Relaxed structures from a DFT study of Cu on Al's site in Al2O3 (R-3c); Cu relaxed off the site

They can include metastable forms, forms that only their symmetry keeps from distorting, and reference structures, such as a clean host or a free molecule. Many lattices were held, and may come from another functional.

A supercell with the defect (31 Al, 1 Cu and 48 O atoms, charge -2), relaxed in r2SCAN:
80
Lattice="-4.7539 -8.2341 0 -9.5079 0 0 -4.7539 -2.7447 -8.6536" pbc="T T T"
Al -14.261 -8.233 -8.411
Al -9.508 -8.22 -8.409
Al -11.873 -4.123 -8.409
Al -7.143 -4.124 -8.409
O -13.396 -9.581 -7.576
O -8.456 -9.409 -7.607
O -15.861 -8.309 -7.575
O -11.155 -8.34 -7.573
O -13.528 -6.809 -7.576
O -8.767 -6.725 -7.576
O -10.951 -5.512 -7.576
O -6.214 -5.49 -7.574
O -13.429 -4.439 -7.607
O -8.806 -4.228 -7.576
O -11.155 -2.635 -7.574
O -6.639 -2.617 -7.608
Cu -4.754 -2.742 -7.272
Al -11.905 -6.874 -6.729
Al -7.11 -6.873 -6.729
Al -9.509 -2.721 -6.729
Al -9.508 -5.489 -6.255
Al -16.71 -9.647 -6.246
Al -11.815 -9.647 -6.246
Al -14.261 -5.408 -6.246
O -15 -9.717 -5.404
O -12.61 -8.134 -5.405
O -7.851 -8.11 -5.396
O -15.175 -6.854 -5.404
O -10.426 -6.855 -5.403
O -12.605 -5.616 -5.395
O -7.866 -5.603 -5.404
O -10.232 -4.013 -5.404
O -8.068 -2.745 -5.395
O -10.295 -9.646 -5.302
O -5.516 -4.095 -5.301
O -12.713 -2.73 -5.301
Al -14.262 -8.234 -4.583
Al -9.509 -8.234 -4.559
Al -11.883 -4.117 -4.559
Al -7.131 -4.119 -4.558
Al -4.754 -2.745 -4.268
Al -11.888 -6.864 -4.092
Al -7.127 -6.863 -4.092
Al -9.508 -2.74 -4.092
O -8.785 -6.963 -3.252
O -11.146 -5.377 -3.253
O -8.593 -4.126 -3.253
O -10.982 -8.204 -3.202
O -6.207 -8.236 -3.243
O -13.536 -6.973 -3.242
O -6.42 -5.407 -3.202
O -3.823 -4.11 -3.244
O -11.121 -2.855 -3.201
O -6.401 -2.867 -3.243
O -8.78 -1.256 -3.243
O -4.037 -1.255 -3.244
Al -9.508 -5.489 -2.4
Al -4.741 -5.475 -2.413
Al -7.125 -1.391 -2.413
Al -2.396 -1.369 -2.413
Al -14.262 -8.234 -1.906
Al -9.522 -8.241 -1.94
Al -11.884 -4.101 -1.94
Al -7.118 -4.125 -1.94
O -12.61 -8.346 -1.071
O -7.882 -8.345 -1.125
O -10.239 -6.748 -1.091
O -5.484 -6.75 -1.072
O -12.793 -5.47 -1.125
O -8.053 -5.494 -1.091
O -10.231 -4.229 -1.091
O -5.476 -4.229 -1.077
O -7.849 -2.655 -1.126
O -3.109 -2.63 -1.078
O -10.429 -1.375 -1.072
O -5.677 -1.378 -1.077
Al -7.164 -6.875 -0.23
Al -11.879 -6.826 -0.229
Al -9.48 -2.767 -0.229
Al -4.754 -2.745 -0.235

A supercell with the defect (63 Al, 1 Cu and 96 O atoms, charge -2), relaxed in r2SCAN:
160
Lattice="9.5079 -5.4894 -4.3268 0 10.9788 -4.3268 9.5079 5.4894 4.3268" pbc="T T T"
Cu 9.508 5.489 -7.276
Al 9.505 2.833 -6.239
Al 7.209 6.82 -6.24
Al 11.809 6.815 -6.24
O 8.78 -1.475 -5.413
O 8.585 1.374 -5.412
O 11.169 2.62 -5.4
O 6.191 5.485 -5.4
O 13.533 6.748 -5.412
O 6.405 8.346 -5.412
O 11.162 8.363 -5.4
O 8.745 4.141 -5.292
O 11.057 5.503 -5.292
O 8.721 6.824 -5.292
Al 9.509 0.015 -4.575
Al 7.13 4.114 -4.552
Al 11.887 4.118 -4.552
Al 4.766 8.226 -4.575
Al 9.506 8.236 -4.552
Al 14.248 8.228 -4.575
Al 9.508 5.489 -4.259
Al 9.505 -2.728 -4.079
Al 7.133 1.374 -4.085
Al 11.884 1.376 -4.096
Al 4.757 5.488 -4.096
Al 14.259 5.491 -4.085
Al 2.392 9.6 -4.079
Al 7.131 9.604 -4.085
Al 11.882 9.604 -4.096
Al 16.625 9.596 -4.079
O 10.566 -3.916 -3.28
O 10.236 -1.227 -3.253
O 12.805 0.001 -3.252
O 3.106 5.378 -3.251
O 3.327 8.217 -3.253
O 0.833 9.275 -3.28
O 14.96 9.478 -3.253
O 12.612 11.089 -3.252
O 17.124 11.109 -3.28
O 7.856 -2.847 -3.248
O 5.479 -1.25 -3.246
O 8.045 -0.002 -3.243
O 5.479 1.261 -3.245
O 10.233 1.274 -3.247
O 7.832 2.828 -3.196
O 12.62 2.85 -3.243
O 5.665 4.113 -3.243
O 10.44 4.119 -3.227
O 15.184 4.114 -3.245
O 7.855 5.367 -3.227
O 12.651 5.369 -3.196
O 5.495 6.969 -3.247
O 10.228 6.982 -3.227
O 14.994 6.968 -3.243
O 12.796 8.225 -3.247
O 17.553 8.227 -3.248
O 8.04 8.272 -3.196
O 5.484 9.501 -3.243
O 10.237 9.505 -3.243
O 3.114 11.088 -3.249
O 7.86 11.093 -3.245
Al 7.129 -1.386 -2.397
Al 11.888 -1.394 -2.414
Al 4.754 2.746 -2.404
Al 14.26 2.745 -2.404
Al 9.506 2.765 -2.416
Al 2.356 6.87 -2.414
Al 7.148 6.853 -2.416
Al 11.868 6.851 -2.416
Al 16.651 6.868 -2.397
Al 4.742 10.987 -2.397
Al 9.508 10.978 -2.404
Al 14.279 10.993 -2.414
Al 4.752 0 -1.925
Al 9.509 0.006 -1.929
Al 14.25 0 -1.939
Al 2.383 4.127 -1.939
Al 7.139 4.123 -1.927
Al 11.875 4.122 -1.927
Al 16.639 4.116 -1.925
Al 4.758 8.23 -1.929
Al 9.508 8.224 -1.927
Al 14.255 8.233 -1.929
Al 11.89 12.341 -1.939
Al 7.131 12.352 -1.925
O 3.84 -1.377 -1.086
O 8.588 -1.354 -1.073
O 13.341 -1.365 -1.081
O 1.659 -0.107 -1.076
O 6.399 -0.107 -1.081
O 11.158 -0.104 -1.088
O 15.885 -0.112 -1.126
O 4.033 1.488 -1.089
O 8.783 1.484 -1.076
O 13.522 1.487 -1.1
O 18.278 1.491 -1.076
O 6.213 2.748 -1.074
O 10.963 2.746 -1.078
O 15.71 2.749 -1.089
O 1.468 2.767 -1.126
O 4.034 4.014 -1.1
O 8.78 4.006 -1.067
O 13.529 4.007 -1.074
O 1.654 5.597 -1.081
O 6.404 5.6 -1.078
O 11.156 5.601 -1.067
O 15.908 5.596 -1.081
O 3.838 6.857 -1.088
O 8.587 6.862 -1.067
O 13.339 6.864 -1.076
O 6.401 8.12 -1.076
O 11.155 8.122 -1.078
O 15.894 8.115 -1.073
O 4.041 9.708 -1.073
O 8.781 9.714 -1.074
O 13.526 9.715 -1.088
O 6.215 10.979 -1.081
O 10.967 10.967 -1.1
O 8.779 12.231 -1.089
O 13.527 12.237 -1.081
O 6.395 13.831 -1.086
O 11.17 13.813 -1.126
O 8.585 15.084 -1.076
Al 2.389 1.414 -0.226
Al 7.136 1.371 -0.24
Al 11.883 1.372 -0.248
Al 16.596 1.362 -0.226
Al 4.754 5.491 -0.248
Al 9.508 5.489 -0.228
Al 14.26 5.495 -0.24
Al 7.126 9.603 -0.24
Al 11.886 9.605 -0.248
Al 9.537 13.692 -0.226
Al 9.508 2.746 0.237
Al 4.777 2.752 0.237
Al 14.243 2.761 0.237
Al 7.131 6.861 0.237
Al 11.883 6.862 0.237
Al 9.502 10.955 0.237
O 5.685 1.37 1.08
O 10.424 1.366 1.071
O 15.112 1.418 1.076
O 7.86 2.637 1.085
O 12.6 2.639 1.066
O 3.18 2.672 1.076
O 5.493 4.237 1.066
O 10.232 4.229 1.087
O 8.054 5.493 1.087
O 12.802 5.488 1.085
O 10.238 6.747 1.087
O 5.478 6.758 1.071
O 7.861 8.343 1.085
O 12.621 8.345 1.071
O 10.43 9.592 1.066
O 7.851 10.86 1.08
O 10.232 12.378 1.076
Al 7.129 4.126 1.93
Al 11.877 4.111 1.93
Al 9.516 8.231 1.93
Al 9.508 5.489 2.435

A supercell with the defect (31 Al, 1 Cu and 48 O atoms, charge -2), relaxed in HSE06:
80
Lattice="-4.7509 -8.2288 0 -9.5018 0 0 -4.7509 -2.7429 -8.6486" pbc="T T T"
Al -14.253 -8.228 -8.405
Al -9.502 -8.214 -8.405
Al -11.866 -4.121 -8.405
Al -7.14 -4.121 -8.405
O -13.389 -9.575 -7.572
O -8.449 -9.401 -7.607
O -15.851 -8.303 -7.571
O -11.148 -8.335 -7.569
O -13.52 -6.806 -7.572
O -8.762 -6.72 -7.573
O -10.944 -5.509 -7.573
O -6.211 -5.485 -7.57
O -13.421 -4.44 -7.606
O -8.802 -4.225 -7.572
O -11.149 -2.634 -7.569
O -6.638 -2.614 -7.607
Cu -4.752 -2.741 -7.243
Al -11.898 -6.87 -6.727
Al -7.106 -6.868 -6.727
Al -9.503 -2.719 -6.727
Al -9.503 -5.486 -6.251
Al -16.699 -9.64 -6.243
Al -11.809 -9.641 -6.243
Al -14.252 -5.405 -6.243
O -14.991 -9.711 -5.402
O -12.602 -8.129 -5.402
O -7.847 -8.104 -5.393
O -10.42 -6.851 -5.401
O -15.166 -6.85 -5.402
O -12.597 -5.613 -5.393
O -7.862 -5.6 -5.401
O -10.226 -4.01 -5.402
O -8.063 -2.743 -5.393
O -10.29 -9.64 -5.298
O -5.512 -4.093 -5.297
O -12.705 -2.727 -5.297
Al -14.253 -8.229 -4.583
Al -9.504 -8.228 -4.557
Al -11.876 -4.114 -4.557
Al -7.127 -4.117 -4.557
Al -4.752 -2.743 -4.264
Al -11.881 -6.859 -4.089
Al -7.124 -6.859 -4.089
Al -9.502 -2.739 -4.089
O -8.78 -6.958 -3.252
O -11.14 -5.373 -3.252
O -8.588 -4.124 -3.252
O -10.977 -8.199 -3.2
O -6.204 -8.231 -3.242
O -13.529 -6.969 -3.242
O -6.416 -5.404 -3.2
O -3.821 -4.107 -3.242
O -11.114 -2.852 -3.199
O -6.398 -2.866 -3.242
O -8.775 -1.255 -3.242
O -4.036 -1.253 -3.242
Al -9.502 -5.486 -2.401
Al -4.738 -5.471 -2.414
Al -7.121 -1.391 -2.413
Al -2.396 -1.367 -2.414
Al -14.254 -8.229 -1.906
Al -9.517 -8.236 -1.938
Al -11.877 -4.098 -1.938
Al -7.114 -4.123 -1.938
O -12.605 -8.341 -1.07
O -7.879 -8.34 -1.127
O -10.234 -6.744 -1.092
O -5.48 -6.746 -1.071
O -12.785 -5.465 -1.127
O -8.049 -5.491 -1.091
O -10.225 -4.226 -1.091
O -5.473 -4.227 -1.077
O -7.844 -2.654 -1.128
O -3.108 -2.627 -1.078
O -10.423 -1.372 -1.071
O -5.675 -1.377 -1.077
Al -7.161 -6.872 -0.232
Al -11.873 -6.821 -0.231
Al -9.473 -2.765 -0.231
Al -4.752 -2.743 -0.237

A supercell with the defect (31 Al, 1 Cu and 48 O atoms, charge -2), relaxed in PBEsol:
80
Lattice="-4.7727 -8.2666 0 -9.5455 0 0 -4.7727 -2.7555 -8.6721" pbc="T T T"
Al -14.319 -8.266 -8.425
Al -9.548 -8.254 -8.425
Al -11.922 -4.137 -8.424
Al -7.17 -4.14 -8.425
O -13.444 -9.62 -7.591
O -8.493 -9.453 -7.621
O -11.202 -8.373 -7.591
O -15.928 -8.347 -7.59
O -13.585 -6.83 -7.591
O -8.804 -6.752 -7.592
O -10.994 -5.532 -7.592
O -6.238 -5.514 -7.591
O -13.488 -4.45 -7.62
O -8.84 -4.246 -7.592
O -11.198 -2.643 -7.591
O -6.658 -2.626 -7.621
Cu -4.774 -2.752 -7.321
Al -11.953 -6.9 -6.746
Al -7.14 -6.901 -6.746
Al -9.545 -2.732 -6.746
Al -16.777 -9.688 -6.256
Al -11.86 -9.684 -6.256
Al -9.546 -5.511 -6.265
Al -14.321 -5.427 -6.257
O -15.06 -9.758 -5.416
O -12.659 -8.166 -5.417
O -7.882 -8.141 -5.407
O -15.238 -6.88 -5.416
O -10.47 -6.881 -5.415
O -12.655 -5.64 -5.407
O -7.897 -5.628 -5.416
O -10.271 -4.027 -5.416
O -8.101 -2.755 -5.407
O -10.333 -9.685 -5.315
O -5.539 -4.109 -5.314
O -12.766 -2.743 -5.314
Al -14.319 -8.267 -4.596
Al -9.547 -8.265 -4.571
Al -11.93 -4.133 -4.571
Al -7.161 -4.136 -4.571
Al -4.773 -2.756 -4.28
Al -11.937 -6.891 -4.098
Al -7.156 -6.891 -4.098
Al -9.546 -2.751 -4.098
O -6.23 -8.269 -3.25
O -8.82 -6.992 -3.259
O -11.192 -5.397 -3.259
O -8.626 -4.142 -3.259
O -3.838 -4.125 -3.251
O -6.426 -2.88 -3.251
O -4.055 -1.259 -3.251
O -11.024 -8.235 -3.209
O -13.592 -7.003 -3.249
O -6.449 -5.427 -3.208
O -11.165 -2.869 -3.207
O -8.816 -1.259 -3.25
Al -9.546 -5.511 -2.408
Al -4.762 -5.496 -2.423
Al -7.152 -1.395 -2.423
Al -2.406 -1.376 -2.423
Al -14.319 -8.267 -1.906
Al -9.559 -8.274 -1.94
Al -11.933 -4.119 -1.94
Al -7.147 -4.14 -1.94
O -12.657 -8.38 -1.076
O -7.911 -8.381 -1.126
O -10.278 -6.774 -1.093
O -5.508 -6.773 -1.078
O -12.847 -5.493 -1.126
O -8.088 -5.514 -1.092
O -10.272 -4.248 -1.092
O -5.498 -4.247 -1.08
O -7.881 -2.662 -1.127
O -3.121 -2.639 -1.081
O -10.474 -1.383 -1.077
O -5.701 -1.383 -1.08
Al -11.926 -6.854 -0.233
Al -7.193 -6.901 -0.233
Al -9.519 -2.778 -0.233
Al -4.774 -2.756 -0.239
